Tetragonal LuFe4Ga2 from first principles

The starting structure is that of LuFe4Ge2 (P42/mnm), with Ge replaced by Ga.

VASP relaxed the atoms and the lattice in PBE, with PBE PAW potentials (Fe_pv, Ga_d, Lu_3), a 520 eV cutoff, Gaussian smearing of 0.1 eV and 4×4×7 k-points along the computed cell's own vectors. The spins are collinear and spin–orbit coupling is left out, so no moment has an orbital part. An atom's moment is the part within a sphere round it, so the atoms' moments needn't add up to the cell's. In a test, such moments on V to Ni lay typically 0.2 to 0.4 μB from measured ordered moments. In a test, a search of spin orders like the one below ended with antiparallel spins for three in four known antiferromagnets, and with parallel ones for seven in eight ferromagnets.

Computing times, on virtual CPUs of a shared Intel Xeon server
Method | k-points | Work | Runs | Total CPU time
PBE (VASP) | 4×4×7 | 1 cell of 14 atoms, relaxed | 8 | 11 h
A total includes any relaxation, mostly from another method's geometry, and further runs for band edges, spin states, other properties or references, whose cells and meshes can differ.

A machine-learned potential finds that the relaxed structure, once disturbed, distorts and gains about 7 meV per atom or more. The PBE formation energy is against the pure elements, each relaxed by the same method, and has no fitted corrections. In a test on known compounds, such values lay typically 0.05 eV per atom from measured enthalpies, and over 0.18 in one case of ten. It doesn't show whether the crystal is stable against other compounds.

Net spin moment of the 14-atom cell: PBE gives 14.28 μB
Formation energy: PBE gives −0.178 eV/atom
Volume: PBE gives 14.46 Å³ per atom

In PBE the state given has parallel spins, and no gap or one of under 0.1 eV. Its spins started with sizes of 3 μB on Fe. The crystal was first relaxed from a start with parallel spins, and two other patterns of signs were then tried at that geometry. The first state is the one given. The nearest other had antiparallel spins that cancel, and lay 27 meV per atom of Fe above it. An order that wasn't tried may lie lower. The relaxation kept the symmetry of the atoms and their starting spins. Any distortions of under 0.02 Å were then averaged out.

The crystal is tetragonal (P42/mnm). Its 14-atom cell in POSCAR format:
LuFe4Ga2
1.0
7.0745 0 0
0 7.0745 0
0 0 4.0451
Fe Ga Lu
8 4 2
Direct
0.1291 0.6047 0.5
0.8709 0.3953 0.5
0.3709 0.1047 0
0.6291 0.8953 0
0.6047 0.1291 0.5
0.3953 0.8709 0.5
0.1047 0.3709 0
0.8953 0.6291 0
0.7129 0.7129 0.5
0.2871 0.2871 0.5
0.7871 0.2129 0
0.2129 0.7871 0
0.5 0.5 0
0 0 0.5

Spin moments in μB, in the same order of atoms:
PBE: 1.97 1.97 1.97 1.97 1.97 1.97 1.97 1.97 −0.12 −0.12 −0.12 −0.12 −0.31 −0.31